Sr2Hg4CdAl (R-3m)

This crystal was derived from Sr2Hg4CdIn (R-3m; itself made from SrHg2In by substitution) by replacing In by Al.

GPAW relaxed the cell in PBEsol, with GPAW's PBE PAW data sets, plane waves to 550 eV, Gaussian smearing of 0.1 eV. A copy was also relaxed with the machine-learned potential PET-OMAD-S.

Computing times, on virtual CPUs of a shared server
Method | k-points | One run
PBEsol (GPAW) | 8×8×8 | 3.5 min on 8 CPUs
PET-OMAD-S | n/a | under 1 s on 1 CPU
One run is the wall time to compute the 8-atom cell from scratch, at fixed geometry with those k-points, plus any analysis of its bands, orbitals and charges, which differs between methods.

A machine-learned potential finds that this structure, once disturbed, distorts and gains at least 11 meV per atom. The density of states is a broadened average over interpolated bands, and can be 20% or more from the value at the Fermi level itself.

Property | PBEsol | PET-OMAD-S
Formation energy (eV/atom) | −0.368 | −0.379
Volume per atom (Å³) | 24.50 | 24.38
Bulk modulus (GPa) | n/a | 43
Density of states at E_F (states/eV per atom) | 0.43 | n/a
Shear modulus (GPa) | n/a | 7
Highest phonon at Γ (cm⁻¹) | n/a | 136

It has no band gap in PBEsol. Local-orbital PBE in the program CP2K disagrees on the volume per atom, giving 26.69 Å³.

At 0 K, local-orbital PBE in the program CP2K finds no imaginary vibration at the zone centre.

The crystal is trigonal (R-3m). Its primitive cell in fractional coordinates:
a, b, c = 5.171, 5.171, 8.977 Å; α, β, γ = 106.74°, 106.74°, 60°
Sr 0.25 0.25 0.7499
Sr 0.75 0.75 0.2501
Cd 0.5 0.5 0.5
Al 0 0 0
Hg 0.6259 0.6259 0.8776
Hg 0.3741 0.3741 0.1224
Hg 0.1243 0.1243 0.373
Hg 0.8757 0.8757 0.627